Relaxed structures from a DFT study of interstitial Co in BN (F-43m)

They can include metastable forms and reference structures, such as a clean host or a free molecule. Learned potentials proposed many of the starting structures, and made any amorphous part.

A periodic cell (B140CoN140, charge +1, net moment 2 μB), relaxed in r2SCAN:
281
Lattice="0 -10.829 -7.2194 10.829 7.2194 0 7.2194 0 10.829" pbc="T T T"
N 0.901 -9.925 -6.317
N 2.707 -8.123 -6.319
N 9.928 -4.511 -6.318
B 3.611 -9.013 -5.403
B 1.799 -7.234 -5.427
B 5.419 -7.22 -5.412
B 7.226 -5.415 -5.413
B 9.027 -3.609 -5.417
B 10.825 -1.808 -5.418
N 4.548 -4.55 -4.551
N 2.707 -9.913 -4.501
N 0.896 -8.128 -4.516
N 4.515 -8.116 -4.506
N 2.702 -6.339 -4.531
N 6.325 -6.321 -4.509
N 8.126 -4.513 -4.513
N 6.332 -2.707 -4.523
N 9.925 -2.71 -4.513
B 3.734 -3.664 -3.737
B 1.801 -9.023 -3.605
B 3.609 -7.226 -3.609
B 7.227 -7.221 -3.605
B 1.775 -5.479 -3.649
B 5.438 -5.437 -3.602
B 9.029 -5.414 -3.607
B 7.23 -3.614 -3.611
B 10.828 -3.609 -3.607
B 9.022 -1.811 -3.612
B 10.811 -0.021 -3.617
N 2.703 -8.12 -2.704
N 6.319 -8.119 -2.703
N 4.514 -6.323 -2.704
N 8.127 -6.318 -2.705
N 2.652 -4.657 -2.712
N 6.332 -4.525 -2.705
N 9.927 -4.511 -2.705
N 4.623 -2.717 -2.711
N 8.122 -2.71 -2.706
N 11.729 -2.706 -2.704
N 6.332 -0.891 -2.705
N 9.916 -0.913 -2.708
N 8.118 0.898 -2.71
N 11.704 0.872 -2.714
Co 2.675 -2.737 -2.595
B 1.54 -3.872 -1.882
B 3.607 -9.023 -1.801
B 5.418 -7.222 -1.8
B 3.606 -5.451 -1.785
B 7.23 -5.421 -1.8
B 10.832 -5.412 -1.804
B 5.451 -3.626 -1.79
B 9.026 -3.612 -1.802
B 12.633 -3.609 -1.804
B 7.228 -1.807 -1.799
B 10.824 -1.811 -1.803
B 5.456 0.039 -1.802
B 9.012 -0.014 -1.805
B 12.625 -0.015 -1.8
B 10.772 1.749 -1.813
B 7.228 1.814 -1.805
B 3.732 -1.688 -1.597
N 4.51 -8.12 -0.9
N 8.123 -8.117 -0.903
N 2.701 -6.332 -0.887
N 6.317 -6.316 -0.9
N 9.93 -6.316 -0.902
N 4.506 -4.507 -0.903
N 8.127 -4.514 -0.898
N 11.733 -4.511 -0.901
N 6.331 -2.707 -0.886
N 9.926 -2.71 -0.899
N 13.535 -2.706 -0.901
N 0.909 -0.907 -0.908
N 8.121 -0.906 -0.897
N 11.726 -0.908 -0.898
N 6.339 0.923 -0.897
N 9.908 0.883 -0.898
N 11.673 2.649 -0.857
N 8.125 2.711 -0.899
N 9.912 4.511 -0.89
N 4.592 -0.823 -0.845
N 2.825 -2.589 -0.731
B 5.41 -9.017 0.001
B 3.609 -7.228 0.009
B 7.22 -7.216 0.002
B 5.415 -5.415 0.004
B 9.028 -5.416 0.002
B 12.636 -5.413 -0.002
B 3.636 -3.596 0.044
B 7.231 -3.613 0.01
B 10.831 -3.612 0.001
B 14.437 -3.607 -0.001
B 1.818 -1.776 0.042
B 5.459 -1.798 0.044
B 9.027 -1.809 0.005
B 12.634 -1.809 0.003
B 3.617 0.045 0.042
B 7.232 0.006 0.008
B 10.826 -0.01 0.007
B 5.424 1.818 0.005
B 9.019 1.805 0.007
B 12.638 1.78 0.027
B 7.222 3.614 0.002
B 10.805 3.618 0.025
B 9.017 5.418 0.006
N 6.314 -8.117 0.902
N 4.51 -6.316 0.903
N 8.124 -6.318 0.903
N 11.735 -6.316 0.901
N 2.708 -4.512 0.909
N 6.32 -4.513 0.906
N 9.93 -4.514 0.904
N 13.538 -4.512 0.901
N 4.547 -2.7 0.938
N 8.129 -2.709 0.911
N 11.733 -2.709 0.904
N 15.341 -2.705 0.901
N 2.714 -0.865 0.937
N 6.339 -0.893 0.923
N 9.928 -0.906 0.908
N 13.536 -0.906 0.907
N 4.522 0.925 0.921
N 8.127 0.906 0.909
N 11.73 0.894 0.912
N 6.322 2.713 0.906
N 9.921 2.709 0.912
N 8.121 4.514 0.907
N 11.731 4.516 0.908
B 7.213 -9.014 1.804
B 5.413 -7.217 1.804
B 9.025 -7.22 1.803
B 7.22 -5.418 1.804
B 10.832 -5.417 1.802
B 5.429 -3.608 1.821
B 9.029 -3.613 1.806
B 12.637 -3.611 1.803
B 16.24 -3.604 1.803
B 3.619 -1.792 1.822
B 7.233 -1.804 1.818
B 10.833 -1.808 1.806
B 14.441 -1.805 1.804
B 1.806 0.017 1.822
B 5.422 0.01 1.818
B 9.03 0.002 1.809
B 12.636 -0.005 1.81
B 7.224 1.81 1.809
B 10.83 1.807 1.811
B 14.44 1.804 1.809
B 9.023 3.614 1.812
B 12.634 3.613 1.809
B 10.829 5.42 1.81
N 6.318 -9.926 2.704
N 8.121 -8.12 2.706
N 6.316 -6.318 2.705
N 9.929 -6.321 2.703
N 4.514 -4.512 2.709
N 8.123 -4.516 2.706
N 11.735 -4.515 2.705
N 15.343 -4.511 2.704
N 6.327 -2.706 2.716
N 9.93 -2.709 2.71
N 13.542 -2.708 2.704
N 4.517 -0.892 2.716
N 8.129 -0.899 2.713
N 11.735 -0.904 2.708
N 15.342 -0.902 2.705
N 6.322 0.91 2.713
N 9.931 0.907 2.708
N 13.538 0.902 2.707
N 8.125 2.711 2.71
N 11.733 2.71 2.708
N 9.928 4.516 2.709
N 13.538 4.518 2.707
N 11.731 6.322 2.711
B 9.022 -9.018 3.612
B 7.216 -7.221 3.605
B 10.83 -7.224 3.603
B 5.412 -5.417 3.606
B 9.022 -5.424 3.599
B 12.639 -5.416 3.602
B 7.218 -3.614 3.605
B 10.835 -3.613 3.6
B 14.447 -3.608 3.602
B 5.412 -1.802 3.608
B 9.029 -1.802 3.604
B 12.645 -1.804 3.601
B 16.246 -1.805 3.605
B 3.609 0.008 3.616
B 7.222 0.007 3.609
B 10.837 0.009 3.602
B 14.442 0 3.607
B 5.417 1.809 3.615
B 9.03 1.815 3.606
B 12.638 1.808 3.608
B 10.833 3.616 3.609
B 14.437 3.611 3.606
B 12.634 5.42 3.611
N 8.119 -6.323 4.505
N 11.735 -6.325 4.503
N 6.313 -4.516 4.506
N 9.928 -4.523 4.502
N 13.548 -4.514 4.503
N 4.506 -2.705 4.505
N 8.117 -2.708 4.505
N 11.746 -2.707 4.5
N 15.346 -2.707 4.506
N 6.312 -0.897 4.506
N 9.933 -0.89 4.501
N 13.541 -0.902 4.508
N 17.145 -0.905 4.508
N 4.512 0.909 4.516
N 8.125 0.915 4.505
N 11.736 0.906 4.509
N 15.341 0.901 4.508
N 9.932 2.714 4.509
N 13.537 2.71 4.508
N 11.734 4.516 4.511
N 13.536 6.322 4.512
B 7.208 -5.427 5.399
B 10.826 -5.443 5.388
B 5.399 -3.613 5.398
B 9.012 -3.626 5.381
B 12.667 -3.607 5.386
B 7.194 -1.808 5.387
B 10.855 -1.783 5.377
B 14.449 -1.804 5.406
B 5.41 0.006 5.414
B 9.032 0.033 5.386
B 12.643 0.006 5.408
B 16.241 -0.005 5.407
B 7.221 1.814 5.415
B 10.836 1.817 5.407
B 14.438 1.806 5.407
B 9.03 3.613 5.415
B 12.637 3.615 5.411
B 14.436 5.418 5.411
N 9.938 -2.699 6.228
N 8.111 -4.524 6.302
N 6.295 -2.711 6.294
N 8.086 -0.866 6.276
N 11.739 -0.898 6.316
N 15.342 -0.904 6.313
N 6.311 0.912 6.316
N 9.931 0.919 6.306
N 13.54 0.905 6.313
N 17.138 0.894 6.309
N 11.737 2.713 6.314
N 15.335 2.705 6.309
N 13.538 4.515 6.314
N 15.339 6.321 6.314
B 8.976 -1.677 7.088
B 7.156 -3.637 7.177
B 12.671 -1.788 7.21
B 7.197 0.026 7.223
B 10.851 0.038 7.209
B 14.445 0.003 7.214
B 9.025 1.817 7.216
B 12.644 1.817 7.215
B 16.226 1.791 7.209
B 10.834 3.613 7.217
B 14.439 3.612 7.214
B 16.234 5.418 7.212
N 7.977 -2.762 8.116
N 6.311 -0.898 8.119
N 9.92 -0.79 8.113
N 8.111 0.919 8.12
N 11.749 0.919 8.123
N 9.93 2.709 8.12
N 13.543 2.713 8.119
N 17.117 2.683 8.113
N 15.342 4.513 8.118
B 7.183 -1.806 9.039
B 9.01 0.037 9.034
B 10.835 1.815 9.025
B 12.639 3.613 9.021
B 16.232 3.607 9.025
B 14.44 5.417 9.021
N 9.931 0.916 9.937
N 11.738 2.71 9.926
N 13.541 4.513 9.925
B 7.219 0.001 10.828

A periodic cell (B140CoN140, charge -1), relaxed in r2SCAN with forces of up to 0.10 eV/Å left:
281
Lattice="0 -10.829 -7.2194 10.829 7.2194 0 7.2194 0 10.829" pbc="T T T"
N 0.902 -9.927 -6.318
N 2.707 -8.12 -6.315
N 9.925 -4.51 -6.32
B 3.609 -9.023 -5.419
B 1.807 -7.217 -5.411
B 5.415 -7.219 -5.417
B 7.218 -5.413 -5.413
B 9.026 -3.612 -5.416
B 10.83 -1.806 -5.415
N 2.704 -9.924 -4.516
N 0.901 -8.122 -4.51
N 4.509 -8.119 -4.514
N 2.706 -6.318 -4.504
N 6.33 -6.331 -4.511
N 4.54 -4.548 -4.48
N 8.125 -4.513 -4.512
N 6.341 -2.7 -4.524
N 9.928 -2.709 -4.511
B 1.802 -9.024 -3.611
B 3.61 -7.219 -3.604
B 7.226 -7.225 -3.614
B 1.798 -5.42 -3.6
B 5.445 -5.442 -3.593
B 9.027 -5.416 -3.612
B 7.227 -3.615 -3.598
B 10.83 -3.611 -3.611
B 9.025 -1.806 -3.609
B 10.826 -0.001 -3.607
B 3.758 -3.795 -3.387
N 2.702 -8.122 -2.705
N 6.313 -8.119 -2.712
N 4.519 -6.332 -2.691
N 8.141 -6.333 -2.708
N 2.684 -4.575 -2.662
N 6.38 -4.567 -2.683
N 9.93 -4.514 -2.707
N 8.128 -2.712 -2.703
N 11.73 -2.708 -2.707
N 6.342 -0.888 -2.715
N 9.925 -0.905 -2.705
N 8.13 0.913 -2.709
N 11.721 0.894 -2.703
N 4.569 -3.041 -2.373
B 3.603 -9.022 -1.805
B 5.418 -7.226 -1.795
B 3.615 -5.456 -1.754
B 7.254 -5.447 -1.795
B 10.832 -5.416 -1.806
B 1.807 -3.607 -1.807
B 9.029 -3.617 -1.799
B 12.633 -3.609 -1.806
B 7.227 -1.816 -1.8
B 10.827 -1.807 -1.802
B 5.4 -0.023 -1.819
B 9.024 0.001 -1.804
B 12.627 -0.005 -1.798
B 7.216 1.805 -1.809
B 10.826 1.807 -1.804
B 5.545 -3.733 -1.682
B 3.761 -2.028 -1.617
N 4.504 -8.123 -0.897
N 8.116 -8.112 -0.91
N 2.7 -6.342 -0.877
N 6.33 -6.337 -0.888
N 9.934 -6.32 -0.903
N 8.144 -4.527 -0.888
N 11.732 -4.512 -0.903
N 9.929 -2.71 -0.899
N 13.532 -2.707 -0.902
N 0.896 -0.9 -0.905
N 4.54 -0.932 -0.867
N 8.126 -0.904 -0.901
N 11.727 -0.907 -0.899
N 6.31 0.898 -0.91
N 9.923 0.903 -0.903
N 8.118 2.711 -0.907
N 11.723 2.706 -0.901
N 9.921 4.518 -0.907
N 4.541 -4.608 -0.806
N 2.685 -2.75 -0.841
N 6.381 -2.733 -0.847
B 5.404 -9.016 0.001
B 3.605 -7.234 0.019
B 7.222 -7.225 0.004
B 9.036 -5.423 0.008
B 12.634 -5.415 -0.001
B 3.615 -3.659 0.04
B 7.256 -3.622 0.034
B 10.831 -3.612 0.004
B 14.436 -3.608 0
B 1.797 -1.81 0.001
B 5.444 -1.821 0.026
B 9.028 -1.807 0.005
B 12.63 -1.808 0.004
B 3.61 -0.014 -0.008
B 7.216 -0.001 -0.006
B 10.825 0.001 0.001
B 5.411 1.802 -0.007
B 9.019 1.809 -0.006
B 12.628 1.8 0.006
B 7.216 3.613 -0.004
B 10.824 3.615 -0.006
B 9.022 5.418 -0.004
B 5.426 -5.464 0.051
N 6.308 -8.116 0.908
N 4.513 -6.348 0.936
N 8.129 -6.324 0.909
N 11.734 -6.317 0.902
N 2.703 -4.533 0.925
N 6.335 -4.531 0.927
N 9.936 -4.516 0.908
N 13.534 -4.511 0.901
N 4.518 -2.723 0.914
N 8.142 -2.712 0.922
N 11.731 -2.709 0.905
N 15.335 -2.705 0.904
N 2.703 -0.905 0.9
N 6.327 -0.903 0.911
N 9.925 -0.9 0.902
N 13.532 -0.912 0.911
N 4.509 0.902 0.897
N 8.117 0.907 0.893
N 11.726 0.902 0.903
N 6.314 2.708 0.896
N 9.921 2.715 0.893
N 8.119 4.516 0.898
N 11.722 4.515 0.904
B 7.208 -9.011 1.802
B 5.415 -7.231 1.821
B 9.028 -7.222 1.809
B 7.231 -5.423 1.819
B 10.833 -5.417 1.809
B 5.419 -3.619 1.81
B 9.035 -3.612 1.818
B 12.633 -3.612 1.808
B 16.241 -3.607 1.804
B 3.608 -1.808 1.799
B 7.222 -1.803 1.807
B 10.827 -1.804 1.808
B 14.437 -1.81 1.812
B 1.804 0 1.799
B 5.411 0.002 1.797
B 9.018 0.008 1.795
B 12.631 -0.001 1.807
B 7.214 1.809 1.794
B 10.824 1.816 1.792
B 14.439 1.791 1.819
B 9.021 3.616 1.796
B 12.629 3.612 1.801
B 10.825 5.417 1.8
N 6.313 -9.925 2.707
N 8.123 -8.119 2.712
N 6.322 -6.322 2.718
N 9.931 -6.318 2.711
N 4.514 -4.517 2.712
N 8.128 -4.516 2.713
N 11.733 -4.514 2.709
N 15.337 -4.51 2.707
N 6.308 -2.708 2.698
N 9.929 -2.704 2.71
N 13.535 -2.71 2.71
N 4.503 -0.899 2.697
N 8.112 -0.891 2.694
N 11.729 -0.897 2.703
N 15.346 -0.911 2.713
N 6.307 0.911 2.696
N 9.921 0.922 2.684
N 13.537 0.9 2.708
N 8.12 2.712 2.694
N 11.729 2.721 2.693
N 9.924 4.519 2.7
N 13.535 4.514 2.703
N 11.73 6.319 2.704
B 9.028 -9.026 3.607
B 7.226 -7.219 3.617
B 10.831 -7.218 3.613
B 5.418 -5.416 3.614
B 9.032 -5.412 3.618
B 12.633 -5.411 3.616
B 7.209 -3.604 3.598
B 10.828 -3.612 3.615
B 14.435 -3.611 3.614
B 5.404 -1.798 3.595
B 9.006 -1.791 3.593
B 12.634 -1.801 3.609
B 16.248 -1.81 3.611
B 3.604 0.004 3.602
B 7.206 0.013 3.594
B 10.821 0.029 3.582
B 14.446 -0.003 3.605
B 5.409 1.81 3.604
B 9.018 1.818 3.592
B 12.634 1.824 3.591
B 10.828 3.62 3.597
B 14.44 3.613 3.606
B 12.634 5.417 3.604
N 8.126 -6.315 4.519
N 11.732 -6.315 4.517
N 6.314 -4.51 4.511
N 9.93 -4.513 4.516
N 13.531 -4.508 4.521
N 4.51 -2.701 4.505
N 8.081 -2.698 4.47
N 11.725 -2.705 4.505
N 15.348 -2.709 4.508
N 6.29 -0.888 4.486
N 13.552 -0.893 4.492
N 17.15 -0.903 4.514
N 9.905 -0.849 4.455
N 4.501 0.909 4.505
N 8.104 0.926 4.487
N 11.734 0.945 4.468
N 15.346 0.904 4.511
N 9.928 2.723 4.489
N 13.54 2.718 4.504
N 11.733 4.517 4.506
N 13.534 6.32 4.508
B 10.782 -1.78 5.321
B 7.222 -5.407 5.42
B 10.832 -5.41 5.433
B 5.416 -3.602 5.411
B 9.004 -3.587 5.399
B 12.62 -3.598 5.441
B 7.188 -1.784 5.38
B 14.455 -1.803 5.4
B 5.401 0.011 5.404
B 8.997 0.033 5.383
B 16.248 0.002 5.415
B 12.648 0.058 5.359
B 7.209 1.817 5.405
B 10.826 1.831 5.385
B 14.447 1.818 5.411
B 9.032 3.607 5.408
B 12.636 3.615 5.409
B 14.438 5.418 5.41
N 9.747 -2.58 6.141
N 11.768 -0.773 6.187
N 8.117 -4.51 6.319
N 6.309 -2.697 6.307
N 15.349 -0.898 6.314
N 8.034 -0.843 6.259
N 6.29 0.926 6.306
N 13.554 0.928 6.304
N 17.147 0.904 6.317
N 9.907 0.96 6.264
N 11.735 2.715 6.308
N 15.346 2.717 6.313
N 13.537 4.517 6.313
N 15.335 6.324 6.311
B 12.731 -1.671 7.087
B 7.22 -3.601 7.215
B 8.915 -1.734 7.151
B 7.188 0.035 7.202
B 14.456 0.019 7.216
B 10.781 0.097 7.196
B 9.007 1.823 7.207
B 12.636 1.811 7.213
B 16.249 1.814 7.218
B 10.832 3.608 7.217
B 14.441 3.615 7.216
B 16.242 5.422 7.213
Co 10.973 -1.979 7.399
N 9.744 -0.722 7.992
N 8.11 -2.693 8.11
N 6.306 -0.891 8.116
N 8.08 0.946 8.115
N 11.724 0.915 8.118
N 9.925 2.711 8.119
N 13.537 2.713 8.119
N 17.145 2.713 8.12
N 15.338 4.518 8.119
B 7.218 -1.797 9.016
B 9.004 0.02 9.001
B 10.826 1.806 9.025
B 12.633 3.61 9.024
B 16.242 3.615 9.02
B 14.438 5.417 9.024
N 9.927 0.904 9.926
N 11.731 2.71 9.926
N 13.535 4.515 9.926
B 7.22 -0.001 10.822

A periodic cell (B140CoN140, net moment 1 μB), relaxed in r2SCAN:
281
Lattice="0 -10.829 -7.2194 10.829 7.2194 0 7.2194 0 10.829" pbc="T T T"
N 0.914 -9.931 -6.326
N 2.707 -8.118 -6.314
N 9.932 -4.523 -6.33
B 3.606 -9.019 -5.407
B 1.809 -7.217 -5.416
B 5.413 -7.214 -5.408
B 7.228 -5.431 -5.428
B 9.036 -3.624 -5.432
B 10.854 -1.808 -5.438
N 10 -2.756 -4.559
N 2.705 -9.929 -4.507
N 0.909 -8.128 -4.516
N 4.509 -8.119 -4.506
N 2.709 -6.316 -4.511
N 6.32 -6.319 -4.51
N 8.143 -4.56 -4.548
N 4.517 -4.508 -4.505
N 6.328 -2.692 -4.503
B 1.81 -9.031 -3.606
B 3.61 -7.218 -3.606
B 7.221 -7.22 -3.605
B 1.802 -5.42 -3.611
B 5.42 -5.416 -3.606
B 9.051 -5.445 -3.609
B 7.295 -3.702 -3.603
B 10.876 -3.667 -3.606
B 3.595 -3.622 -3.603
B 10.836 -0.013 -3.621
B 9.266 -2.067 -3.491
B 5.327 -1.799 -3.546
Co 7.536 -1.52 -3.299
N 2.708 -8.126 -2.704
N 6.315 -8.121 -2.704
N 4.513 -6.318 -2.703
N 8.127 -6.324 -2.702
N 9.99 -4.586 -2.692
N 2.695 -4.523 -2.706
N 6.331 -4.522 -2.695
N 8.361 -2.997 -2.748
N 4.468 -2.739 -2.688
N 11.747 -2.727 -2.699
N 9.965 -0.944 -2.69
N 8.138 0.938 -2.746
N 11.727 0.893 -2.71
N 6.045 -0.928 -2.494
B 3.611 -9.027 -1.8
B 5.414 -7.221 -1.8
B 10.858 -5.452 -1.798
B 3.603 -5.422 -1.803
B 7.228 -5.427 -1.788
B 1.796 -3.616 -1.805
B 5.402 -3.624 -1.795
B 12.645 -3.623 -1.796
B 3.582 -1.804 -1.782
B 10.858 -1.827 -1.774
B 9.005 -0.02 -1.823
B 12.634 -0.007 -1.804
B 5.325 0.067 -1.751
B 7.207 1.812 -1.815
B 10.824 1.797 -1.813
B 9.085 -3.703 -1.738
B 6.963 -1.68 -1.573
N 4.512 -8.125 -0.899
N 8.12 -8.122 -0.9
N 2.703 -6.323 -0.902
N 6.316 -6.323 -0.896
N 9.933 -6.33 -0.892
N 4.503 -4.523 -0.898
N 8.13 -4.549 -0.863
N 11.745 -4.525 -0.893
N 2.691 -2.714 -0.895
N 9.946 -2.727 -0.873
N 13.542 -2.714 -0.896
N 0.901 -0.905 -0.905
N 8.082 -0.883 -0.865
N 11.742 -0.911 -0.891
N 6.298 0.931 -0.885
N 9.912 0.888 -0.917
N 8.119 2.702 -0.912
N 11.723 2.698 -0.907
N 9.928 4.507 -0.909
N 6.27 -2.748 -0.836
N 4.445 -0.887 -0.846
B 5.416 -9.025 0.002
B 3.609 -7.223 0.001
B 7.22 -7.222 0.005
B 5.412 -5.42 0.004
B 9.029 -5.434 0.021
B 12.641 -5.419 0.006
B 3.598 -3.614 0.002
B 7.218 -3.63 0.023
B 10.843 -3.621 0.019
B 14.444 -3.614 0.003
B 1.795 -1.809 0.004
B 5.36 -1.801 0.044
B 9.012 -1.817 0.007
B 12.641 -1.812 0.008
B 3.576 0.007 0.026
B 7.198 0.031 0.029
B 10.822 -0.009 -0.006
B 5.404 1.823 0.013
B 9.016 1.799 -0.008
B 12.627 1.799 -0.006
B 7.218 3.606 -0.005
B 10.825 3.602 -0.006
B 9.027 5.407 -0.008
N 6.319 -8.123 0.903
N 4.51 -6.319 0.901
N 8.124 -6.324 0.913
N 11.735 -6.318 0.908
N 2.7 -4.516 0.897
N 6.313 -4.52 0.912
N 9.933 -4.52 0.916
N 13.543 -4.515 0.907
N 4.488 -2.707 0.919
N 8.116 -2.711 0.909
N 11.739 -2.712 0.912
N 15.345 -2.709 0.904
N 2.688 -0.903 0.917
N 6.298 -0.894 0.917
N 9.917 -0.906 0.897
N 13.538 -0.905 0.904
N 4.5 0.911 0.915
N 8.114 0.914 0.913
N 11.723 0.898 0.893
N 6.312 2.716 0.91
N 9.923 2.698 0.893
N 8.124 4.498 0.891
N 11.727 4.504 0.899
B 7.224 -9.024 1.803
B 5.419 -7.217 1.802
B 9.025 -7.218 1.807
B 3.607 -5.41 1.794
B 7.222 -5.417 1.806
B 10.834 -5.416 1.813
B 5.409 -3.605 1.803
B 9.027 -3.612 1.81
B 12.64 -3.612 1.811
B 16.248 -3.611 1.803
B 3.594 -1.804 1.813
B 7.213 -1.801 1.809
B 10.824 -1.806 1.801
B 14.443 -1.804 1.805
B 1.805 -0.006 1.808
B 5.402 0.008 1.815
B 9.018 0 1.804
B 12.627 0 1.795
B 7.213 1.813 1.812
B 10.824 1.799 1.797
B 9.025 3.6 1.798
B 12.63 3.605 1.8
B 10.833 5.401 1.8
N 6.323 -9.928 2.701
N 8.131 -8.119 2.701
N 6.326 -6.311 2.696
N 9.929 -6.314 2.711
N 4.512 -4.497 2.688
N 8.126 -4.509 2.707
N 11.736 -4.511 2.714
N 15.345 -4.512 2.707
N 6.315 -2.703 2.705
N 9.928 -2.707 2.709
N 13.539 -2.705 2.705
N 4.504 -0.901 2.712
N 8.118 -0.899 2.708
N 11.72 -0.901 2.694
N 15.346 -0.898 2.701
N 6.311 0.908 2.712
N 9.92 0.903 2.702
N 13.529 0.911 2.689
N 8.119 2.709 2.709
N 11.729 2.702 2.699
N 9.936 4.493 2.7
N 13.534 4.509 2.705
N 11.751 6.291 2.706
B 9.025 -9.021 3.608
B 7.238 -7.215 3.592
B 10.828 -7.212 3.615
B 5.421 -5.388 3.576
B 9.031 -5.41 3.609
B 12.638 -5.41 3.615
B 7.224 -3.603 3.606
B 10.834 -3.607 3.615
B 14.443 -3.605 3.609
B 5.414 -1.801 3.608
B 9.025 -1.801 3.609
B 12.62 -1.797 3.593
B 16.259 -1.798 3.598
B 3.609 -0.001 3.615
B 7.216 0.004 3.61
B 10.82 0.002 3.602
B 14.438 0.024 3.58
B 5.411 1.808 3.615
B 9.021 1.806 3.608
B 12.629 1.807 3.597
B 10.834 3.598 3.606
B 14.441 3.618 3.594
B 12.644 5.397 3.611
N 15.355 0.96 4.444
N 8.133 -6.311 4.506
N 11.733 -6.311 4.517
N 6.326 -4.5 4.5
N 9.932 -4.508 4.514
N 13.544 -4.508 4.516
N 4.514 -2.703 4.505
N 8.125 -2.702 4.509
N 11.734 -2.7 4.516
N 15.353 -2.695 4.503
N 6.316 -0.899 4.511
N 9.925 -0.899 4.512
N 13.501 -0.882 4.464
N 17.182 -0.896 4.479
N 4.511 0.902 4.516
N 8.119 0.905 4.511
N 11.719 0.908 4.501
N 9.925 2.706 4.51
N 13.536 2.723 4.489
N 11.748 4.49 4.512
N 13.541 6.308 4.514
B 14.44 -1.736 5.327
B 16.303 0.055 5.329
B 7.237 -5.403 5.405
B 10.834 -5.41 5.419
B 5.422 -3.6 5.402
B 9.029 -3.605 5.412
B 12.643 -3.601 5.423
B 7.222 -1.8 5.411
B 10.827 -1.801 5.418
B 5.416 0.001 5.416
B 9.022 0.005 5.413
B 12.616 0.011 5.399
B 7.218 1.807 5.416
B 10.823 1.809 5.412
B 14.442 1.847 5.361
B 9.027 3.606 5.419
B 12.639 3.607 5.409
B 14.444 5.412 5.414
N 15.292 -0.673 6.044
N 8.13 -4.506 6.313
N 6.322 -2.703 6.311
N 9.924 -2.705 6.319
N 8.123 -0.899 6.315
N 11.72 -0.89 6.327
N 6.318 0.903 6.318
N 9.92 0.909 6.316
N 17.172 0.918 6.3
N 13.489 0.97 6.274
N 11.722 2.718 6.314
N 15.348 2.72 6.299
N 13.541 4.509 6.315
N 15.345 6.315 6.317
B 14.549 0.229 6.977
B 7.227 -3.603 7.213
B 9.024 -1.801 7.22
B 7.222 0.001 7.218
B 10.816 0.016 7.226
B 9.021 1.81 7.221
B 12.61 1.83 7.218
B 16.273 1.832 7.198
B 10.827 3.611 7.223
B 14.442 3.614 7.214
B 16.248 5.414 7.216
N 8.124 -2.706 8.119
N 6.32 -0.903 8.119
N 9.92 -0.898 8.126
N 8.122 0.904 8.121
N 11.693 0.942 8.13
N 9.919 2.717 8.125
N 13.532 2.714 8.117
N 17.156 2.716 8.114
N 15.345 4.512 8.118
B 7.221 -1.807 9.02
B 9.021 0.004 9.027
B 10.809 1.825 9.029
B 12.632 3.614 9.028
B 16.245 3.609 9.018
B 14.443 5.414 9.026
N 9.915 0.912 9.932
N 11.724 2.72 9.933
N 13.537 4.514 9.928
B 7.224 -0.003 10.822
